Relaxed structures: Y2CSe

In Y2CSe, every Y atom was replaced by Sc or La. Each began in the structure of Y2CSe, and the atoms and the lattice relaxed within its symmetry.

Y2CSe (P63/mmc), relaxed in r2SCAN+D3(BJ)-ATM+SOC (our DFT code):
{"group": "P6_3/mmc", "cell": {"a": 3.753, "c": 13.21}, "sites": [["C", "2a", 0, 0, 0], ["Se", "2c", "1/3", "2/3", 0.25], ["Y", "4f", "1/3", "2/3", 0.6004]]}

Y2CSe (P63/mmc), relaxed in mBEEF (VASP):
{"group": "P6_3/mmc", "cell": {"a": 3.769, "c": 13.272}, "sites": [["C", "2a", 0, 0, 0], ["Se", "2c", "1/3", "2/3", 0.25], ["Y", "4f", "1/3", "2/3", 0.6]]}

Y2CSe (P63/mmc), relaxed in HSE12s (our DFT code):
{"group": "P6_3/mmc", "cell": {"a": 3.753, "c": 13.22}, "sites": [["C", "2a", 0, 0, 0], ["Se", "2c", "1/3", "2/3", 0.25], ["Y", "4f", "1/3", "2/3", 0.6]]}

Sc2CSe (P63/mmc), relaxed in PBEsol (our DFT code):
{"group": "P6_3/mmc", "cell": {"a": 3.464, "c": 12.208}, "sites": [["C", "2a", 0, 0, 0], ["Sc", "4f", "1/3", "2/3", 0.5984], ["Se", "2c", "1/3", "2/3", 0.25]]}

Sc2CSe (P63/mmc), relaxed in r2SCAN+D3(BJ)-ATM+SOC (our DFT code):
{"group": "P6_3/mmc", "cell": {"a": 3.495, "c": 12.249}, "sites": [["C", "2a", 0, 0, 0], ["Sc", "4f", "1/3", "2/3", 0.5983], ["Se", "2c", "1/3", "2/3", 0.25]]}

Sc2CSe (P63/mmc), relaxed in mBEEF (VASP):
{"group": "P6_3/mmc", "cell": {"a": 3.519, "c": 12.33}, "sites": [["C", "2a", 0, 0, 0], ["Sc", "4f", "1/3", "2/3", 0.5985], ["Se", "2c", "1/3", "2/3", 0.25]]}

Sc2CSe (P63/mmc), relaxed in HSE06 (our DFT code):
{"group": "P6_3/mmc", "cell": {"a": 3.499, "c": 12.276}, "sites": [["C", "2a", 0, 0, 0], ["Sc", "4f", "1/3", "2/3", 0.5979], ["Se", "2c", "1/3", "2/3", 0.25]]}

Sc2CSe (P63/mmc), relaxed in HSE12s (our DFT code):
{"group": "P6_3/mmc", "cell": {"a": 3.499, "c": 12.267}, "sites": [["C", "2a", 0, 0, 0], ["Sc", "4f", "1/3", "2/3", 0.5978], ["Se", "2c", "1/3", "2/3", 0.25]]}

La2CSe (P63/mmc), unstable to distortion according to a learned potential, relaxed in PBEsol (our DFT code):
{"group": "P6_3/mmc", "cell": {"a": 3.976, "c": 14.076}, "sites": [["C", "2a", 0, 0, 0], ["La", "4f", "1/3", "2/3", 0.6029], ["Se", "2c", "1/3", "2/3", 0.25]]}

La2CSe (P63/mmc), unstable to distortion according to a learned potential, relaxed in r2SCAN+D3(BJ)-ATM+SOC (our DFT code):
{"group": "P6_3/mmc", "cell": {"a": 4.016, "c": 14.212}, "sites": [["C", "2a", 0, 0, 0], ["La", "4f", "1/3", "2/3", 0.6024], ["Se", "2c", "1/3", "2/3", 0.25]]}

La2CSe (P63/mmc), unstable to distortion according to a learned potential, relaxed in mBEEF (VASP):
{"group": "P6_3/mmc", "cell": {"a": 4.014, "c": 14.23}, "sites": [["C", "2a", 0, 0, 0], ["La", "4f", "1/3", "2/3", 0.6015], ["Se", "2c", "1/3", "2/3", 0.25]]}

La2CSe (P63/mmc), unstable to distortion according to a learned potential, relaxed in HSE06 (our DFT code):
{"group": "P6_3/mmc", "cell": {"a": 4.017, "c": 14.226}, "sites": [["C", "2a", 0, 0, 0], ["La", "4f", "1/3", "2/3", 0.6022], ["Se", "2c", "1/3", "2/3", 0.25]]}

La2CSe (P63/mmc), unstable to distortion according to a learned potential, relaxed in HSE12s (our DFT code):
{"group": "P6_3/mmc", "cell": {"a": 4.019, "c": 14.231}, "sites": [["C", "2a", 0, 0, 0], ["La", "4f", "1/3", "2/3", 0.6023], ["Se", "2c", "1/3", "2/3", 0.25]]}

Sc2CSe (P63/mmc), held on the lattice of Y2CSe, relaxed in r2SCAN (our DFT code):
{"group": "P6_3/mmc", "cell": {"a": 3.765, "c": 13.252}, "sites": [["C", "2a", 0, 0, 0], ["Sc", "4f", "1/3", "2/3", 0.5957], ["Se", "2c", "1/3", "2/3", 0.25]]}

Sc2CSe (P63/mmc), held on the lattice of Y2CSe, relaxed in PBEsol (our DFT code):
{"group": "P6_3/mmc", "cell": {"a": 3.72, "c": 13.127}, "sites": [["C", "2a", 0, 0, 0], ["Sc", "4f", "1/3", "2/3", 0.5957], ["Se", "2c", "1/3", "2/3", 0.25]]}

Sc2CSe (P63/mmc), held on the lattice of Y2CSe, relaxed in r2SCAN+D3(BJ)-ATM+SOC (our DFT code):
{"group": "P6_3/mmc", "cell": {"a": 3.753, "c": 13.21}, "sites": [["C", "2a", 0, 0, 0], ["Sc", "4f", "1/3", "2/3", 0.5958], ["Se", "2c", "1/3", "2/3", 0.25]]}

Sc2CSe (P63/mmc), held on the lattice of Y2CSe, relaxed in mBEEF (VASP):
{"group": "P6_3/mmc", "cell": {"a": 3.769, "c": 13.272}, "sites": [["C", "2a", 0, 0, 0], ["Sc", "4f", "1/3", "2/3", 0.5954], ["Se", "2c", "1/3", "2/3", 0.25]]}

Sc2CSe (P63/mmc), held on the lattice of Y2CSe, relaxed in HSE06 (our DFT code):
{"group": "P6_3/mmc", "cell": {"a": 3.754, "c": 13.228}, "sites": [["C", "2a", 0, 0, 0], ["Sc", "4f", "1/3", "2/3", 0.5953], ["Se", "2c", "1/3", "2/3", 0.25]]}

Sc2CSe (P63/mmc), held on the lattice of Y2CSe, relaxed in HSE12s (our DFT code):
{"group": "P6_3/mmc", "cell": {"a": 3.753, "c": 13.22}, "sites": [["C", "2a", 0, 0, 0], ["Sc", "4f", "1/3", "2/3", 0.5952], ["Se", "2c", "1/3", "2/3", 0.25]]}
